Relaxed structures: Y2MnPt3Al4

One point defect at a time was put into Y2MnPt3Al4: Al vacancy (site 2 of 3); Mn-on-Pt antisite (4-fold site); Pt vacancy (5-fold site). The perfect cell has 30 atoms. Its lattice was held, and the atoms relaxed.

Y2MnPt3Al4 (P-4m2), spin-polarized, relaxed in r2SCAN:
{"group": "P-4m2", "cell": {"a": 4.137, "c": 10.741}, "sites": [["Al", "1c", 0.5, 0.5, 0.5], ["Al", "1d", 0, 0, 0.5], ["Al", "2g", 0, 0.5, 0.8631], ["Mn", "1a", 0, 0, 0], ["Pt", "1b", 0.5, 0.5, 0], ["Pt", "2g", 0, 0.5, 0.6339], ["Y", "2g", 0, 0.5, 0.2508]]}

Y2MnPt3Al4 (started in P-4m2), spin-polarized, relaxed in PBEsol (doubtful: it relaxed to a cell whose proportions differ from the given one's by over 8%):
{"group": "C222", "cell": {"a": 5.763, "b": 5.764, "c": 10.726}, "sites": [["Al", "2c", 0, 0.5, 0.5], ["Al", "2d", 0, 0, 0.5], ["Al", "4k", 0.25, 0.25, 0.1331], ["Mn", "2a", 0, 0, 0], ["Pt", "2b", 0, 0.5, 0], ["Pt", "4k", 0.25, 0.25, 0.3627], ["Y", "4k", 0.25, 0.25, 0.7544]]}

A neutral Al vacancy (site 2 of 3) in Y2MnPt3Al4 (P-4m2), 30-atom cell, spin-polarized, relaxed in r2SCAN:
{"group": "C222", "cell": {"a": 5.85, "b": 17.55, "c": 10.741}, "sites": [["Al", "2c", 0, 0.5, 0.5], ["Al", "4h", 0, 0.1661, 0.5], ["Al", "4h", 0, 0.3365, 0.5], ["Al", "4k", 0.25, 0.25, 0.8629], ["Al", "8l", 0.2499, 0.0833, 0.1401], ["Mn", "2a", 0, 0, 0], ["Mn", "4g", 0, 0.3345, 0], ["Pt", "2b", 0, 0.5, 0], ["Pt", "4g", 0, 0.1656, 0], ["Pt", "4k", 0.25, 0.25, 0.6317], ["Pt", "8l", 0.2347, 0.0775, 0.3704], ["Y", "4k", 0.25, 0.25, 0.2514], ["Y", "8l", 0.2447, 0.4158, 0.746]]}

A neutral Al vacancy (site 2 of 3) in Y2MnPt3Al4 (P-4m2), 30-atom cell, spin-polarized, relaxed in PBEsol (doubtful: it relaxed to a cell whose proportions differ from the given one's by over 8%):
{"group": "C222", "cell": {"a": 5.763, "b": 17.293, "c": 10.726}, "sites": [["Al", "2c", 0, 0.5, 0.5], ["Al", "4h", 0, 0.1639, 0.5], ["Al", "4h", 0, 0.3375, 0.5], ["Al", "4k", 0.25, 0.25, 0.8633], ["Al", "8l", 0.2494, 0.084, 0.1351], ["Mn", "2a", 0, 0, 0], ["Mn", "4g", 0, 0.3326, 0], ["Pt", "2b", 0, 0.5, 0], ["Pt", "4g", 0, 0.1672, 0], ["Pt", "4k", 0.25, 0.25, 0.6324], ["Pt", "8l", 0.2348, 0.0764, 0.3654], ["Y", "4k", 0.25, 0.25, 0.2507], ["Y", "8l", 0.2435, 0.4159, 0.7518]]}

A neutral Mn-on-Pt antisite (4-fold site) in Y2MnPt3Al4 (P-4m2), 30-atom cell, spin-polarized, relaxed in r2SCAN:
{"group": "C222", "cell": {"a": 5.85, "b": 17.55, "c": 10.741}, "sites": [["Al", "2c", 0, 0.5, 0.5], ["Al", "2d", 0, 0, 0.5], ["Al", "4h", 0, 0.1685, 0.5], ["Al", "4h", 0, 0.3312, 0.5], ["Al", "4k", 0.25, 0.25, 0.1326], ["Al", "8l", 0.2447, 0.416, 0.857], ["Mn", "2a", 0, 0, 0], ["Mn", "2b", 0, 0.5, 0], ["Mn", "4g", 0, 0.1641, 0], ["Pt", "4g", 0, 0.3365, 0], ["Pt", "4k", 0.25, 0.25, 0.3625], ["Pt", "8l", 0.2481, 0.4154, 0.6302], ["Y", "4k", 0.25, 0.25, 0.7501], ["Y", "8l", 0.2461, 0.0844, 0.2541]]}

A neutral Mn-on-Pt antisite (4-fold site) in Y2MnPt3Al4 (P-4m2), 30-atom cell, spin-polarized, relaxed in PBEsol (doubtful: it relaxed to a cell whose proportions differ from the given one's by over 8%):
{"group": "C222", "cell": {"a": 5.763, "b": 17.293, "c": 10.726}, "sites": [["Al", "2c", 0, 0.5, 0.5], ["Al", "2d", 0, 0, 0.5], ["Al", "4h", 0, 0.1689, 0.5], ["Al", "4h", 0, 0.331, 0.5], ["Al", "4k", 0.25, 0.25, 0.1241], ["Al", "8l", 0.2494, 0.0798, 0.8624], ["Mn", "2a", 0, 0, 0], ["Mn", "2b", 0, 0.5, 0], ["Mn", "4g", 0, 0.1593, 0], ["Pt", "4g", 0, 0.3387, 0], ["Pt", "4k", 0.25, 0.25, 0.3573], ["Pt", "8l", 0.2491, 0.4148, 0.6338], ["Y", "4k", 0.25, 0.25, 0.7604], ["Y", "8l", 0.2482, 0.0849, 0.2484]]}

A neutral Pt vacancy (5-fold site) in Y2MnPt3Al4 (P-4m2), 30-atom cell, spin-polarized, relaxed in r2SCAN:
29
Lattice="4.1365 -4.1365 0 -4.1365 -8.2731 0 0 0 -10.7415" pbc="T T T"
Al -2.068 -8.273 -9.268
Al 2.064 -8.261 -9.266
Al 2.073 -4.148 -9.266
Y 0 -10.341 -8.068
Y 0.005 -6.182 -8.062
Y -0.005 -2.091 -8.062
Pt -2.068 -8.273 -6.784
Pt 2.067 -8.273 -6.781
Pt 2.069 -4.136 -6.781
Al -0.003 -12.369 -5.372
Al -2.008 -10.346 -5.366
Al 0.003 -8.314 -5.372
Al -2.128 -6.2 -5.366
Al 2.068 -6.205 -5.314
Al 0 -4.137 -5.317
Pt -0.072 -6.273 -3.938
Pt 0.072 -2 -3.938
Y -2.068 -8.273 -2.685
Y 2.022 -4.184 -2.698
Y -2.022 -4.089 -2.698
Al 0 -10.341 -1.564
Al -0.023 -6.218 -1.469
Al 0.023 -2.056 -1.469
Mn -0.011 -12.353 -0.03
Pt -2.05 -10.344 -0.003
Mn 0.011 -8.33 -0.03
Pt -2.086 -6.202 -0.003
Pt 2.068 -6.205 -0.023
Mn 0 -4.137 -0.009

A neutral Pt vacancy (5-fold site) in Y2MnPt3Al4 (P-4m2), 30-atom cell, spin-polarized, relaxed in PBEsol (doubtful: it relaxed to a cell whose proportions differ from the given one's by over 8%):
29
Lattice="4.0753 -4.0753 0 -4.0762 -8.1515 0 0 0 -10.7258" pbc="T T T"
Al -2.038 -8.151 -9.294
Al 2.03 -8.149 -9.288
Al 2.045 -4.078 -9.288
Y -0.001 -10.189 -8.084
Y 0.003 -6.094 -8.102
Y -0.003 -2.057 -8.102
Pt -2.038 -8.151 -6.809
Pt -2.038 -4.075 -6.802
Pt 2.037 -4.077 -6.802
Al 0 -12.183 -5.344
Al -1.972 -10.191 -5.334
Al -0.001 -8.195 -5.344
Al -2.105 -6.112 -5.334
Al 2.037 -6.113 -5.296
Al 0 -4.076 -5.308
Pt -0.071 -6.173 -3.889
Pt 0.07 -1.978 -3.889
Y 1.985 -4.124 -2.654
Y -1.985 -4.027 -2.654
Y -2.038 -8.151 -2.642
Al -0.001 -10.189 -1.585
Al -0.024 -6.135 -1.421
Al 0.023 -2.016 -1.421
Mn -0.006 -12.159 -0.04
Pt -1.998 -10.192 -0.017
Mn 0.005 -8.218 -0.04
Pt -2.079 -6.11 -0.017
Pt 2.037 -6.113 -0.009
Mn 0 -4.076 -0.01
